Relaxed structures: TiNb2Sb

In TiNb2Sb, one Sb atom in 8 was replaced by In, Sn or Pb. All runs used one cell of 32 atoms, in which the atoms and the lattice relaxed.

TiNb2Sb (P42/mmc), relaxed in r2SCAN+rVV10:
{"group": "P4_2/mmc", "cell": {"a": 5.237, "c": 5.251}, "sites": [["Nb", "4k", 0.2453, 0.5, 0.5], ["Sb", "2c", 0, 0.5, 0], ["Ti", "2e", 0, 0, 0.25]]}

TiNb2Sb (P42/mmc), relaxed in HSE06:
{"group": "P4_2/mmc", "cell": {"a": 5.231, "c": 5.238}, "sites": [["Nb", "4k", 0.2453, 0.5, 0.5], ["Sb", "2c", 0, 0.5, 0], ["Ti", "2e", 0, 0, 0.25]]}

TiNb2Sb (P42/mmc), relaxed in HISS:
{"group": "P4_2/mmc", "cell": {"a": 5.228, "c": 5.216}, "sites": [["Nb", "4k", 0.2462, 0.5, 0.5], ["Sb", "2c", 0, 0.5, 0], ["Ti", "2e", 0, 0, 0.25]]}

In substituting for Sb in TiNb2Sb (P42/mmc), 1 in 8, relaxed in r2SCAN:
{"group": "Immm", "cell": {"a": 10.494, "b": 10.511, "c": 10.568}, "sites": [["In", "2d", 0, 0.5, 0], ["Nb", "8m", 0.1225, 0.5, 0.2525], ["Nb", "8m", 0.1233, 0, 0.2504], ["Nb", "8n", 0.2483, 0.1263, 0.5], ["Nb", "8n", 0.2492, 0.1288, 0], ["Sb", "2a", 0, 0, 0], ["Sb", "2b", 0, 0.5, 0.5], ["Sb", "2c", 0, 0, 0.5], ["Sb", "8k", 0.25, 0.25, 0.25], ["Ti", "8l", 0, 0.2459, 0.1246], ["Ti", "8l", 0, 0.2522, 0.3748]]}

In substituting for Sb in TiNb2Sb (P42/mmc), 1 in 8, relaxed in PBEsol:
{"group": "Immm", "cell": {"a": 10.414, "b": 10.429, "c": 10.453}, "sites": [["In", "2d", 0, 0.5, 0], ["Nb", "8m", 0.1231, 0.5, 0.2524], ["Nb", "8m", 0.1239, 0, 0.2505], ["Nb", "8n", 0.2484, 0.1259, 0.5], ["Nb", "8n", 0.2493, 0.1282, 0], ["Sb", "2a", 0, 0, 0], ["Sb", "2b", 0, 0.5, 0.5], ["Sb", "2c", 0, 0, 0.5], ["Sb", "8k", 0.25, 0.25, 0.25], ["Ti", "8l", 0, 0.2465, 0.1246], ["Ti", "8l", 0, 0.2518, 0.3748]]}

In substituting for Sb in TiNb2Sb (P42/mmc), 1 in 8, relaxed in r2SCAN+rVV10:
{"group": "Immm", "cell": {"a": 10.46, "b": 10.482, "c": 10.538}, "sites": [["In", "2d", 0, 0.5, 0], ["Nb", "8m", 0.1226, 0.5, 0.2524], ["Nb", "8m", 0.1234, 0, 0.2504], ["Nb", "8n", 0.2484, 0.1263, 0.5], ["Nb", "8n", 0.2493, 0.1289, 0], ["Sb", "2a", 0, 0, 0], ["Sb", "2b", 0, 0.5, 0.5], ["Sb", "2c", 0, 0, 0.5], ["Sb", "8k", 0.25, 0.25, 0.25], ["Ti", "8l", 0, 0.2459, 0.1245], ["Ti", "8l", 0, 0.2523, 0.375]]}

In substituting for Sb in TiNb2Sb (P42/mmc), 1 in 8, relaxed in HSE06:
{"group": "Immm", "cell": {"a": 10.448, "b": 10.46, "c": 10.53}, "sites": [["In", "2d", 0, 0.5, 0], ["Nb", "8m", 0.122, 0.5, 0.2534], ["Nb", "8m", 0.1228, 0, 0.2502], ["Nb", "8n", 0.2475, 0.1262, 0.5], ["Nb", "8n", 0.2488, 0.1293, 0], ["Sb", "2a", 0, 0, 0], ["Sb", "2b", 0, 0.5, 0.5], ["Sb", "2c", 0, 0, 0.5], ["Sb", "8k", 0.25, 0.25, 0.25], ["Ti", "8l", 0, 0.2434, 0.1243], ["Ti", "8l", 0, 0.2537, 0.3745]]}

Sn substituting for Sb in TiNb2Sb (P42/mmc), 1 in 8, relaxed in r2SCAN:
{"group": "Immm", "cell": {"a": 10.5, "b": 10.507, "c": 10.553}, "sites": [["Nb", "8m", 0.1225, 0.5, 0.2513], ["Nb", "8m", 0.1229, 0, 0.2501], ["Nb", "8n", 0.2491, 0.1269, 0.5], ["Nb", "8n", 0.2496, 0.1281, 0], ["Sb", "2a", 0, 0, 0], ["Sb", "2b", 0, 0.5, 0.5], ["Sb", "2c", 0, 0, 0.5], ["Sb", "8k", 0.25, 0.25, 0.25], ["Sn", "2d", 0, 0.5, 0], ["Ti", "8l", 0, 0.2479, 0.1249], ["Ti", "8l", 0, 0.2509, 0.3749]]}

Sn substituting for Sb in TiNb2Sb (P42/mmc), 1 in 8, relaxed in PBEsol:
{"group": "Immm", "cell": {"a": 10.419, "b": 10.429, "c": 10.44}, "sites": [["Nb", "8m", 0.1231, 0.5, 0.2512], ["Nb", "8m", 0.1234, 0, 0.2502], ["Nb", "8n", 0.2491, 0.1264, 0.5], ["Nb", "8n", 0.2496, 0.1275, 0], ["Sb", "2a", 0, 0, 0], ["Sb", "2b", 0, 0.5, 0.5], ["Sb", "2c", 0, 0, 0.5], ["Sb", "8k", 0.25, 0.25, 0.25], ["Sn", "2d", 0, 0.5, 0], ["Ti", "8l", 0, 0.2481, 0.1249], ["Ti", "8l", 0, 0.2508, 0.3749]]}

Sn substituting for Sb in TiNb2Sb (P42/mmc), 1 in 8, relaxed in r2SCAN+rVV10:
{"group": "Immm", "cell": {"a": 10.467, "b": 10.474, "c": 10.528}, "sites": [["Nb", "8m", 0.1223, 0.5, 0.2513], ["Nb", "8m", 0.1227, 0, 0.2501], ["Nb", "8n", 0.2491, 0.127, 0.5], ["Nb", "8n", 0.2496, 0.1284, 0], ["Sb", "2a", 0, 0, 0], ["Sb", "2b", 0, 0.5, 0.5], ["Sb", "2c", 0, 0, 0.5], ["Sb", "8k", 0.25, 0.25, 0.25], ["Sn", "2d", 0, 0.5, 0], ["Ti", "8l", 0, 0.2478, 0.1249], ["Ti", "8l", 0, 0.251, 0.375]]}

Sn substituting for Sb in TiNb2Sb (P42/mmc), 1 in 8, relaxed in HSE06:
{"group": "Immm", "cell": {"a": 10.454, "b": 10.456, "c": 10.511}, "sites": [["Nb", "8m", 0.1221, 0.5, 0.2519], ["Nb", "8m", 0.1224, 0, 0.2501], ["Nb", "8n", 0.2488, 0.1271, 0.5], ["Nb", "8n", 0.2495, 0.1285, 0], ["Sb", "2a", 0, 0, 0], ["Sb", "2b", 0, 0.5, 0.5], ["Sb", "2c", 0, 0, 0.5], ["Sb", "8k", 0.25, 0.25, 0.25], ["Sn", "2d", 0, 0.5, 0], ["Ti", "8l", 0, 0.2468, 0.1248], ["Ti", "8l", 0, 0.2515, 0.3747]]}

Pb substituting for Sb in TiNb2Sb (P42/mmc), 1 in 8, relaxed in r2SCAN:
{"group": "Immm", "cell": {"a": 10.514, "b": 10.522, "c": 10.564}, "sites": [["Nb", "8m", 0.123, 0, 0.2502], ["Nb", "8m", 0.1234, 0.5, 0.2537], ["Nb", "8n", 0.2464, 0.1272, 0.5], ["Nb", "8n", 0.2492, 0.1283, 0], ["Pb", "2d", 0, 0.5, 0], ["Sb", "2a", 0, 0, 0], ["Sb", "2b", 0, 0.5, 0.5], ["Sb", "2c", 0, 0, 0.5], ["Sb", "8k", 0.25, 0.25, 0.25], ["Ti", "8l", 0, 0.2449, 0.1251], ["Ti", "8l", 0, 0.2511, 0.3748]]}

Pb substituting for Sb in TiNb2Sb (P42/mmc), 1 in 8, relaxed in PBEsol:
{"group": "Immm", "cell": {"a": 10.434, "b": 10.441, "c": 10.451}, "sites": [["Nb", "8m", 0.1234, 0, 0.2502], ["Nb", "8m", 0.1239, 0.5, 0.2536], ["Nb", "8n", 0.2464, 0.1268, 0.5], ["Nb", "8n", 0.2492, 0.1278, 0], ["Pb", "2d", 0, 0.5, 0], ["Sb", "2a", 0, 0, 0], ["Sb", "2b", 0, 0.5, 0.5], ["Sb", "2c", 0, 0, 0.5], ["Sb", "8k", 0.25, 0.25, 0.25], ["Ti", "8l", 0, 0.2454, 0.1252], ["Ti", "8l", 0, 0.251, 0.3748]]}

Pb substituting for Sb in TiNb2Sb (P42/mmc), 1 in 8, relaxed in r2SCAN+rVV10:
{"group": "Immm", "cell": {"a": 10.482, "b": 10.493, "c": 10.532}, "sites": [["Nb", "8m", 0.1228, 0, 0.2501], ["Nb", "8m", 0.1235, 0.5, 0.2535], ["Nb", "8n", 0.2465, 0.1272, 0.5], ["Nb", "8n", 0.2491, 0.1285, 0], ["Pb", "2d", 0, 0.5, 0], ["Sb", "2a", 0, 0, 0], ["Sb", "2b", 0, 0.5, 0.5], ["Sb", "2c", 0, 0, 0.5], ["Sb", "8k", 0.25, 0.25, 0.25], ["Ti", "8l", 0, 0.2449, 0.125], ["Ti", "8l", 0, 0.2511, 0.3748]]}

Pb substituting for Sb in TiNb2Sb (P42/mmc), 1 in 8, relaxed in HSE06:
{"group": "Immm", "cell": {"a": 10.473, "b": 10.475, "c": 10.512}, "sites": [["Nb", "8m", 0.1225, 0, 0.25], ["Nb", "8m", 0.1231, 0.5, 0.2542], ["Nb", "8n", 0.246, 0.127, 0.5], ["Nb", "8n", 0.2488, 0.1286, 0], ["Pb", "2d", 0, 0.5, 0], ["Sb", "2a", 0, 0, 0], ["Sb", "2b", 0, 0.5, 0.5], ["Sb", "2c", 0, 0, 0.5], ["Sb", "8k", 0.25, 0.25, 0.25], ["Ti", "8l", 0, 0.2432, 0.1248], ["Ti", "8l", 0, 0.2521, 0.3744]]}

Pb substituting for Sb in TiNb2Sb (P42/mmc), 1 in 8, relaxed in HISS:
{"group": "Immm", "cell": {"a": 10.46, "b": 10.471, "c": 10.481}, "sites": [["Nb", "8m", 0.2454, 0.5, 0.127], ["Nb", "8m", 0.2492, 0, 0.128], ["Nb", "8n", 0.1233, 0.2502, 0], ["Nb", "8n", 0.1237, 0.2542, 0.5], ["Pb", "2c", 0, 0, 0.5], ["Sb", "2a", 0, 0, 0], ["Sb", "2b", 0, 0.5, 0.5], ["Sb", "2d", 0, 0.5, 0], ["Sb", "8k", 0.25, 0.25, 0.25], ["Ti", "8l", 0, 0.1239, 0.243], ["Ti", "8l", 0, 0.3742, 0.2522]]}
